Relaxed structures: Cu2HgI4

One point defect at a time was put into Cu2HgI4: I vacancy; Hg-on-I antisite; H interstitial. The perfect cell has 28 atoms. Its lattice was held, and the atoms relaxed.

Cu2HgI4 (P-42m), relaxed in r2SCAN+D3(BJ)-ATM:
{"group": "P-42m", "cell": {"a": 6.057, "c": 6.259}, "sites": [["Cu", "2e", 0, 0.5, 0], ["Hg", "1b", 0.5, 0.5, 0.5], ["I", "4n", 0.232, 0.232, 0.7642]]}

A neutral I vacancy in Cu2HgI4 (P-42m), 28-atom cell, relaxed in r2SCAN:
27
Lattice="6.0999 6.0999 6.3262 -6.0999 6.0999 -6.3262 -6.0999 -6.0999 6.3262" pbc="T T T"
Hg -3.06 3.125 -3.056
I -7.384 1.472 -1.475
I -1.398 1.469 -1.39
I -1.524 7.714 -1.42
I -4.599 4.733 -1.304
Cu -3.063 -0.046 0.072
Cu -2.927 6.248 0.11
Cu -0.046 9.137 0.072
Cu -6.11 3.155 0.157
I -4.598 1.492 1.541
I -7.472 -1.355 1.602
I -1.324 -1.324 1.593
I -1.355 4.727 1.602
Hg -2.98 -2.98 3.245
Hg -2.975 3.04 3.271
I -4.628 -1.284 4.851
I 1.614 4.576 4.906
I -4.631 4.702 4.936
I -1.367 1.5 5.022
Cu -6.227 -2.794 6.188
Cu -2.794 5.972 6.188
Cu 0.148 3.173 6.436
Cu -2.945 -0.011 6.483
Hg -4.314 -4.314 7.364
I -1.609 -1.609 7.946
I -4.608 1.502 7.867
I 1.465 1.465 7.954

A neutral I vacancy in Cu2HgI4 (P-42m), 28-atom cell, relaxed in PBEsol:
27
Lattice="5.9936 5.9936 6.2447 -5.9936 5.9936 -6.2447 -5.9936 -5.9936 6.2447" pbc="T T T"
Hg -3.004 3.077 -3.009
I -1.358 1.422 -1.372
I -1.509 7.588 -1.396
I -4.543 4.658 -1.269
Cu -2.993 -0.033 0.081
Cu -6.01 3.062 0.142
Cu -2.892 6.126 0.126
Cu -0.033 8.994 0.081
I -4.535 1.442 1.535
I 1.442 7.452 1.535
I -7.321 -1.311 1.59
I -1.287 -1.287 1.582
I -1.311 4.666 1.59
Hg -2.927 -2.927 3.22
Hg -2.916 2.99 3.235
I -4.586 -1.214 4.752
I 1.595 4.485 4.849
I -1.214 7.401 4.752
I -4.572 4.636 4.873
I -1.335 1.451 4.976
Cu -6.121 -2.733 6.098
Cu -2.733 5.866 6.098
Cu -2.932 -0.016 6.387
Cu 0.133 3.102 6.371
Hg -4.135 -4.135 7.184
I -1.634 -1.634 7.835
I 1.417 1.417 7.87

A neutral I vacancy in Cu2HgI4 (P-42m), 28-atom cell, relaxed in r2SCAN+D3(BJ)-ATM:
27
Lattice="6.0567 6.0567 6.2588 -6.0567 6.0567 -6.2588 -6.0567 -6.0567 6.2588" pbc="T T T"
Hg -3.038 3.097 -3.021
I -7.316 1.448 -1.475
I -1.366 1.443 -1.39
I -1.528 7.666 -1.448
I -4.585 4.713 -1.304
Cu -3.038 -0.054 0.055
Cu -2.905 6.206 0.106
Cu -0.054 9.075 0.055
Cu -6.074 3.131 0.159
I -4.575 1.462 1.529
I 1.462 7.538 1.529
I -7.407 -1.334 1.598
I -1.296 -1.296 1.586
I -1.334 4.706 1.598
Hg -2.953 -2.953 3.209
Hg -2.959 3.019 3.238
I -4.609 -1.259 4.784
I 1.609 4.528 4.811
I -4.613 4.69 4.869
I -1.344 1.472 4.955
Cu -6.169 -2.786 6.135
Cu -2.786 5.944 6.135
Cu -2.926 -0.018 6.417
Cu 0.149 3.151 6.365
Hg -4.265 -4.265 7.362
I -1.604 -1.604 7.899
I 1.442 1.442 7.885

A neutral Hg-on-I antisite in Cu2HgI4 (P-42m), 28-atom cell, relaxed in r2SCAN:
28
Lattice="6.0999 6.0999 6.3262 -6.0999 6.0999 -6.3262 -6.0999 -6.0999 6.3262" pbc="T T T"
Hg -3.176 3.084 -3.128
I -7.471 1.495 -1.464
I -4.649 4.723 -1.364
I -1.431 7.565 -1.384
Cu -3.023 -0.012 0.029
Cu -0.012 9.176 0.029
Cu -6.13 3.133 0.116
Cu -2.989 6.143 0.099
I -1.31 -1.31 1.535
I -4.656 1.428 1.473
I -7.553 -1.382 1.565
I -1.382 4.647 1.565
Hg 2.609 2.609 3.03
Hg -2.992 -2.992 3.122
Hg -3.016 2.924 3.198
I -4.672 4.653 4.811
I -4.605 -1.371 4.862
I 1.466 4.669 4.943
I -1.377 1.451 4.962
Cu -6.337 -2.829 6.069
Cu -2.829 5.863 6.069
Cu -2.967 -0.031 6.442
Cu 0.043 3.111 6.425
Hg -4.68 -4.68 7.112
I -4.672 1.444 7.799
I -1.482 -1.482 7.945
I 1.44 1.44 7.897
I -1.447 1.428 11.137

A neutral Hg-on-I antisite in Cu2HgI4 (P-42m), 28-atom cell, relaxed in PBEsol:
28
Lattice="5.9936 5.9936 6.2447 -5.9936 5.9936 -6.2447 -5.9936 -5.9936 6.2447" pbc="T T T"
Hg -3.103 3.013 -3.083
I -7.322 1.447 -1.444
I -4.593 4.654 -1.362
I -1.415 7.419 -1.393
Cu -0.24 3.223 -0.223
Cu -0.018 9.019 0.018
Cu -6.009 3.064 0.102
Cu -2.958 6.028 0.096
I -1.272 -1.272 1.51
I -4.593 1.373 1.452
I 1.373 7.394 1.452
I -7.381 -1.356 1.559
I -1.356 4.606 1.559
Hg 2.638 2.638 2.953
Hg -2.94 -2.94 3.088
Hg -2.98 2.891 3.162
I -4.547 -1.328 4.8
I -4.614 4.606 4.76
I -1.339 1.4 4.883
I 1.426 4.579 4.852
Cu -2.77 5.754 6.021
Cu -2.93 -0.015 6.347
Cu 0.035 3.036 6.34
Cu 3.025 5.975 6.262
Hg -4.625 -4.625 7.068
I -1.427 -1.427 7.84
I 1.388 1.388 7.802
I -1.388 1.379 11.005

A neutral Hg-on-I antisite in Cu2HgI4 (P-42m), 28-atom cell, relaxed in r2SCAN+D3(BJ)-ATM:
28
Lattice="6.0567 6.0567 6.2588 -6.0567 6.0567 -6.2588 -6.0567 -6.0567 6.2588" pbc="T T T"
Hg -3.169 3.072 -3.095
I -7.394 1.476 -1.472
I -1.419 7.512 -1.387
I -4.631 4.71 -1.347
Cu -2.988 -0.008 0.02
Cu -0.008 9.125 0.02
Cu -6.093 3.11 0.124
Cu -2.96 6.102 0.115
I -1.264 -1.264 1.533
I -4.633 1.397 1.466
I 1.397 7.481 1.466
I -7.491 -1.349 1.57
I -1.349 4.622 1.57
Hg 2.546 2.546 2.999
Hg -2.952 -2.952 3.082
Hg -2.985 2.888 3.164
I -4.646 4.633 4.729
I -4.581 -1.337 4.787
I -1.347 1.426 4.912
I 1.455 4.638 4.872
Cu -6.295 -2.802 5.992
Cu -2.802 5.818 5.992
Cu -2.947 -0.037 6.383
Cu 0.045 3.097 6.374
Hg -4.683 -4.683 7.023
I 1.422 1.422 7.841
I -1.487 -1.487 7.9
I -1.424 1.411 10.988

A neutral H interstitial in Cu2HgI4 (P-42m), 28-atom cell, spin-polarized, relaxed in r2SCAN:
29
Lattice="6.0999 6.0999 6.3262 -6.0999 6.0999 -6.3262 -6.0999 -6.0999 6.3262" pbc="T T T"
I -4.715 4.522 -1.513
I -7.552 1.39 -1.432
I -1.445 1.41 -1.425
Cu -3.653 6.689 -0.511
Cu -9.167 -0.033 0.071
Cu -3.087 0.023 0.05
Cu -6.11 2.967 0.054
Cu -0.033 3.033 0.071
Cu 0.023 9.113 0.05
I -1.457 4.708 1.423
I 1.433 1.433 1.524
I -4.683 1.408 1.566
I 1.408 7.516 1.566
Hg -3.031 3.186 3.11
Hg -2.968 -2.968 3.262
I -1.578 1.385 4.813
I -7.497 1.456 4.827
I 1.456 4.702 4.827
I -4.71 -1.452 4.894
H 1.514 1.514 4.902
I -4.69 4.655 4.901
Cu 0.589 2.447 5.815
Cu -3.133 -0.01 6.38
I -1.391 4.642 7.749
I -1.394 -1.394 7.767
I 4.66 4.66 7.796
I 1.384 1.384 8.085
Hg -2.996 -2.996 9.422
Hg -2.913 3.069 9.437

A neutral H interstitial in Cu2HgI4 (P-42m), 28-atom cell, spin-polarized, relaxed in PBEsol:
29
Lattice="5.9936 5.9936 6.2447 -5.9936 5.9936 -6.2447 -5.9936 -5.9936 6.2447" pbc="T T T"
I -4.656 4.481 -1.527
I -1.398 1.368 -1.409
Cu -3.565 6.556 -0.429
Cu -5.989 2.929 0.033
Cu -8.991 -0.034 0.066
Cu -3.03 0.018 0.053
Cu -0.034 2.997 0.066
Cu 0.018 8.957 0.053
I -1.495 4.669 1.338
I -1.394 -1.394 1.467
I -4.626 1.367 1.545
I 1.4 1.4 1.5
I 1.367 7.361 1.545
Hg -2.981 3.122 3.074
Hg -2.928 -2.928 3.218
I -1.513 1.337 4.718
I -4.648 -1.396 4.819
I -7.358 1.415 4.77
I -4.626 4.595 4.836
I 1.415 4.63 4.77
I -1.396 7.339 4.819
H 1.499 1.499 4.882
Cu 0.562 2.428 5.816
Cu -3.065 0.005 6.277
I -1.325 4.499 7.583
I -1.351 -1.351 7.655
I 1.322 1.322 8.034
Hg -2.937 -2.937 9.309
Hg -2.871 3.012 9.319

A neutral H interstitial in Cu2HgI4 (P-42m), 28-atom cell, spin-polarized, relaxed in r2SCAN+D3(BJ)-ATM:
29
Lattice="6.0567 6.0567 6.2588 -6.0567 6.0567 -6.2588 -6.0567 -6.0567 6.2588" pbc="T T T"
I -4.696 4.505 -1.522
I -1.426 1.385 -1.419
Cu -3.611 6.635 -0.475
Cu -3.077 0.02 0.048
Cu -6.059 2.947 0.049
Cu 0.02 9.037 0.048
Cu -9.098 -0.035 0.074
Cu -0.035 3.015 0.074
I -1.47 4.709 1.384
I 1.41 1.41 1.525
I -4.666 1.385 1.57
I 1.385 7.447 1.57
Hg -3.007 3.168 3.075
Hg -2.946 -2.946 3.229
I -1.551 1.361 4.737
I -4.692 -1.427 4.826
I -7.43 1.423 4.754
I -4.672 4.631 4.84
I 1.423 4.684 4.754
I -1.427 7.421 4.826
H 1.521 1.521 4.878
Cu 0.578 2.445 5.784
Cu -3.11 -0.003 6.308
I -1.348 4.586 7.643
I -1.367 -1.367 7.691
I 4.638 4.638 7.719
I 1.356 1.356 8.036
Hg -2.969 -2.969 9.322
Hg -2.888 3.049 9.334
